Crystal record: NaBa2PtO6 (P4/mmm)

This crystal was derived from LiBa2PtO6 (Fm-3m) by rearranging the Li and Pt atoms into a pattern of space group P4/mmm, then replacing Li by Na.

VASP relaxed the cell in r2SCAN, with PBE PAW potentials (O, Na_pv, Ba_sv_GW, Pt), a 520 eV cutoff, Gaussian smearing of 0.1 eV. A copy was also relaxed with PBEsol (VASP) and the machine-learned potential SevenNet-0.

Computing times, on virtual CPUs of a shared Intel Xeon server
Method | k-points | One run
r2SCAN (VASP) | 8×8×4 | 5.8 min on 2 CPUs
PBEsol (VASP) | 8×8×4 | 5.3 min on 1 CPU
v2-sregTM (VASP) | 8×8×4 | 3.4 min on 2 CPUs
SevenNet-0 | n/a | under 1 s on 1 CPU
One run is the wall time to compute the 10-atom cell from scratch, at fixed geometry with those k-points, plus any analysis of its bands, orbitals and charges, which differs between methods.

A machine-learned potential finds that this structure, once disturbed, distorts and gains at least 84 meV per atom. The density of states is a broadened average over interpolated bands, and can be 20% or more from the value at the Fermi level itself.

Method | Formation energy (eV/atom) | Volume per atom (Å³) | Bulk modulus (GPa) | Density of states at E_F (states/eV per atom)
r2SCAN | −1.428 | 14.25 | n/a | 1.19
PBEsol | −1.345 | 13.95 | n/a | 1.19
SevenNet-0 | −1.322 | 14.80 | 94 | n/a

It has no band gap in r2SCAN, and the states at the Fermi level are mainly O p and Pt d. The hybrid HSE06 in the program VASP has no result, as it failed a test of convergence.

At 0 K, SevenNet-0 finds it unstable, with imaginary vibration at the zone centre (down to 49i cm⁻¹).

The crystal is tetragonal (P4/mmm). Its primitive cell in extended XYZ format, in Å:
10
Lattice="0 4.1519 0 0 0 4.1519 8.2658 0 0" pbc="T T T"
Na 0 0 0
Pt 4.133 0 0
O 2.255 0 0
O 6.011 0 0
O 4.133 2.076 0
O 0 2.076 0
O 4.133 0 2.076
O 0 0 2.076
Ba 1.935 2.076 2.076
Ba 6.331 2.076 2.076